Relaxed structures: Y4PtAl3

One point defect at a time was put into Y4PtAl3: Al vacancy (site 1 of 3); Al vacancy (site 2 of 3); Pt vacancy. The perfect cell has 32 atoms. Its lattice was held, and the atoms relaxed.

A neutral Al vacancy (site 1 of 3) in Y4PtAl3 (Pmm2), 32-atom cell, relaxed in r2SCAN:
{"group": "Fmm2", "cell": {"a": 8.8, "b": 15.567, "c": 22.593}, "sites": [["Al", "4a", 0, 0, 0.0445], ["Al", "8c", 0, 0.1253, 0.2949], ["Al", "8c", 0, 0.1264, 0.7953], ["Al", "8c", 0, 0.2438, 0.045], ["Al", "16e", 0.2497, 0.1252, 0.8643], ["Pt", "8b", 0.25, 0.25, 0.1137], ["Pt", "8d", 0.2418, 0, 0.1187], ["Y", "4a", 0, 0, 0.405], ["Y", "4a", 0, 0, 0.9075], ["Y", "8b", 0.25, 0.25, 0.2485], ["Y", "8c", 0, 0.1213, 0.6484], ["Y", "8c", 0, 0.1262, 0.1508], ["Y", "8c", 0, 0.2479, 0.4083], ["Y", "8d", 0.2485, 0, 0.7511], ["Y", "16e", 0.2398, 0.1206, 0.517]]}

A neutral Al vacancy (site 1 of 3) in Y4PtAl3 (Pmm2), 32-atom cell, relaxed in PBEsol:
{"group": "Fmm2", "cell": {"a": 8.786, "b": 15.165, "c": 22.445}, "sites": [["Al", "4a", 0, 0, 0.5441], ["Al", "8c", 0, 0.1265, 0.795], ["Al", "8c", 0, 0.1272, 0.2952], ["Al", "8c", 0, 0.2409, 0.5451], ["Al", "16e", 0.2499, 0.1261, 0.3645], ["Pt", "8b", 0.25, 0.25, 0.1132], ["Pt", "8d", 0.2425, 0, 0.6187], ["Y", "4a", 0, 0, 0.4083], ["Y", "4a", 0, 0, 0.9059], ["Y", "8b", 0.25, 0.25, 0.2469], ["Y", "8c", 0, 0.1215, 0.1486], ["Y", "8c", 0, 0.125, 0.6519], ["Y", "8c", 0, 0.2484, 0.9098], ["Y", "8d", 0.2487, 0, 0.2505], ["Y", "16e", 0.2362, 0.1198, 0.0164]]}

A neutral Al vacancy (site 2 of 3) in Y4PtAl3 (Pmm2), 32-atom cell, relaxed in r2SCAN:
{"group": "Fmm2", "cell": {"a": 8.8, "b": 15.567, "c": 22.593}, "sites": [["Al", "4a", 0, 0, 0.49], ["Al", "8b", 0.25, 0.25, 0.4214], ["Al", "8c", 0, 0.2401, 0.4904], ["Al", "8d", 0.2471, 0, 0.4195], ["Al", "16e", 0.2477, 0.1264, 0.6707], ["Pt", "8c", 0, 0.1261, 0.741], ["Pt", "8c", 0, 0.1276, 0.2413], ["Y", "4a", 0, 0, 0.1484], ["Y", "4a", 0, 0, 0.6386], ["Y", "8b", 0.25, 0.25, 0.2763], ["Y", "8c", 0, 0.1241, 0.374], ["Y", "8c", 0, 0.1247, 0.8778], ["Y", "8c", 0, 0.2489, 0.1351], ["Y", "8d", 0.244, 0, 0.7762], ["Y", "16e", 0.2344, 0.1205, 0.0306]]}

A neutral Al vacancy (site 2 of 3) in Y4PtAl3 (Pmm2), 32-atom cell, relaxed in PBEsol:
{"group": "Fmm2", "cell": {"a": 8.786, "b": 15.165, "c": 22.445}, "sites": [["Al", "4a", 0, 0, 0.7411], ["Al", "8b", 0.25, 0.25, 0.1716], ["Al", "8c", 0, 0.2351, 0.741], ["Al", "8d", 0.2468, 0, 0.6694], ["Al", "16e", 0.248, 0.1272, 0.9207], ["Pt", "8c", 0, 0.126, 0.9909], ["Pt", "8c", 0, 0.1276, 0.4911], ["Y", "4a", 0, 0, 0.3973], ["Y", "4a", 0, 0, 0.8873], ["Y", "8b", 0.25, 0.25, 0.0272], ["Y", "8c", 0, 0.1243, 0.6227], ["Y", "8c", 0, 0.1247, 0.127], ["Y", "8c", 0, 0.2495, 0.3842], ["Y", "8d", 0.2434, 0, 0.0266], ["Y", "16e", 0.2292, 0.1197, 0.2816]]}

A neutral Pt vacancy in Y4PtAl3 (Pmm2), 32-atom cell, relaxed in r2SCAN:
{"group": "Fmm2", "cell": {"a": 8.8, "b": 15.567, "c": 22.593}, "sites": [["Al", "8b", 0.25, 0.25, 0.2937], ["Al", "8c", 0, 0.1224, 0.6146], ["Al", "8c", 0, 0.1245, 0.1136], ["Al", "8d", 0.2451, 0, 0.7962], ["Al", "16e", 0.2498, 0.1217, 0.045], ["Pt", "4a", 0, 0, 0.8665], ["Pt", "8c", 0, 0.2464, 0.3676], ["Y", "4a", 0, 0, 0.5029], ["Y", "4a", 0, 0, 0.9992], ["Y", "8b", 0.25, 0.25, 0.155], ["Y", "8c", 0, 0.1238, 0.2655], ["Y", "8c", 0, 0.1262, 0.7626], ["Y", "8c", 0, 0.2471, 0.502], ["Y", "8d", 0.2463, 0, 0.1587], ["Y", "16e", 0.2364, 0.1311, 0.9011]]}

A neutral Pt vacancy in Y4PtAl3 (Pmm2), 32-atom cell, relaxed in PBEsol:
{"group": "Fmm2", "cell": {"a": 8.786, "b": 15.165, "c": 22.445}, "sites": [["Al", "8b", 0.25, 0.25, 0.2943], ["Al", "8c", 0, 0.122, 0.6146], ["Al", "8c", 0, 0.1247, 0.1137], ["Al", "8d", 0.246, 0, 0.7961], ["Al", "16e", 0.25, 0.1219, 0.045], ["Pt", "4a", 0, 0, 0.8661], ["Pt", "8c", 0, 0.2472, 0.3669], ["Y", "4a", 0, 0, 0.5008], ["Y", "4a", 0, 0, 0.9981], ["Y", "8b", 0.25, 0.25, 0.1566], ["Y", "8c", 0, 0.1237, 0.2649], ["Y", "8c", 0, 0.1258, 0.762], ["Y", "8c", 0, 0.2477, 0.5007], ["Y", "8d", 0.246, 0, 0.1599], ["Y", "16e", 0.2381, 0.1298, 0.9019]]}
